Relaxed structures: PtPd3

In PtPd3, one Pt atom in 9 was replaced by Cu, Ga or Ir. All runs used one cell of 36 atoms, in which the atoms and the lattice relaxed.

Cu substituting for Pt in PtPd3 (P-6m2), 1 in 9, relaxed in r2SCAN:
{"group": "P-6m2", "cell": {"a": 8.257, "c": 9.095}, "sites": [["Cu", "1b", 0, 0, 0.5], ["Pd", "3j", 0.1107, 0.5553, 0], ["Pd", "3j", 0.1107, 0.2214, 0], ["Pd", "3j", 0.4455, 0.2228, 0], ["Pd", "6n", 0.2198, 0.1099, 0.2514], ["Pd", "6n", 0.2222, 0.4444, 0.2484], ["Pd", "6n", 0.5553, 0.1107, 0.2501], ["Pt", "1d", "1/3", "2/3", 0.5], ["Pt", "1f", "2/3", "1/3", 0.5], ["Pt", "6m", 0.0006, 0.3287, 0.5]]}

Cu substituting for Pt in PtPd3 (P-6m2), 1 in 9, relaxed in PBEsol:
{"group": "P-6m2", "cell": {"a": 8.201, "c": 9.015}, "sites": [["Cu", "1b", 0, 0, 0.5], ["Pd", "3j", 0.1107, 0.2214, 0], ["Pd", "3j", 0.1108, 0.5554, 0], ["Pd", "3j", 0.4453, 0.2226, 0], ["Pd", "6n", 0.22, 0.11, 0.2512], ["Pd", "6n", 0.2221, 0.4443, 0.2484], ["Pd", "6n", 0.5554, 0.1108, 0.2498], ["Pt", "1d", "1/3", "2/3", 0.5], ["Pt", "1f", "2/3", "1/3", 0.5], ["Pt", "6m", 0.0005, 0.3294, 0.5]]}

Ga substituting for Pt in PtPd3 (P-6m2), 1 in 9, relaxed in r2SCAN:
{"group": "P-6m2", "cell": {"a": 8.268, "c": 9.102}, "sites": [["Ga", "1b", 0, 0, 0.5], ["Pd", "3j", 0.1105, 0.5553, 0], ["Pd", "3j", 0.1107, 0.2215, 0], ["Pd", "3j", 0.4455, 0.2228, 0], ["Pd", "6n", 0.2197, 0.1099, 0.2515], ["Pd", "6n", 0.2224, 0.4448, 0.2479], ["Pd", "6n", 0.5554, 0.1108, 0.25], ["Pt", "1d", "1/3", "2/3", 0.5], ["Pt", "1f", "2/3", "1/3", 0.5], ["Pt", "6m", 0.001, 0.3299, 0.5]]}

Ga substituting for Pt in PtPd3 (P-6m2), 1 in 9, relaxed in PBEsol:
{"group": "P-6m2", "cell": {"a": 8.215, "c": 9.019}, "sites": [["Ga", "1b", 0, 0, 0.5], ["Pd", "3j", 0.1106, 0.5553, 0], ["Pd", "3j", 0.1107, 0.2215, 0], ["Pd", "3j", 0.4454, 0.2227, 0], ["Pd", "6n", 0.2201, 0.1101, 0.2512], ["Pd", "6n", 0.2223, 0.4446, 0.248], ["Pd", "6n", 0.5554, 0.1109, 0.2497], ["Pt", "1d", "1/3", "2/3", 0.5], ["Pt", "1f", "2/3", "1/3", 0.5], ["Pt", "6m", 0.0009, 0.3305, 0.5]]}

Ir substituting for Pt in PtPd3 (P-6m2), 1 in 9, relaxed in r2SCAN:
{"group": "P-6m2", "cell": {"a": 8.263, "c": 9.116}, "sites": [["Ir", "1b", 0, 0, 0.5], ["Pd", "3j", 0.1109, 0.5554, 0], ["Pd", "3j", 0.111, 0.222, 0], ["Pd", "3j", 0.4436, 0.2218, 0], ["Pd", "6n", 0.2209, 0.1104, 0.2504], ["Pd", "6n", 0.2223, 0.4446, 0.2478], ["Pd", "6n", 0.5554, 0.1108, 0.2486], ["Pt", "1d", "1/3", "2/3", 0.5], ["Pt", "1f", "2/3", "1/3", 0.5], ["Pt", "6m", 0.0001, 0.3315, 0.5]]}

Ir substituting for Pt in PtPd3 (P-6m2), 1 in 9, relaxed in PBEsol:
{"group": "P-6m2", "cell": {"a": 8.209, "c": 9.032}, "sites": [["Ir", "1b", 0, 0, 0.5], ["Pd", "3j", 0.1109, 0.5555, 0], ["Pd", "3j", 0.111, 0.2221, 0], ["Pd", "3j", 0.4436, 0.2218, 0], ["Pd", "6n", 0.2209, 0.1105, 0.2502], ["Pd", "6n", 0.2223, 0.4446, 0.2479], ["Pd", "6n", 0.5554, 0.1108, 0.2485], ["Pt", "1d", "1/3", "2/3", 0.5], ["Pt", "1f", "2/3", "1/3", 0.5], ["Pt", "6m", 0.3318, 0, 0.5]]}
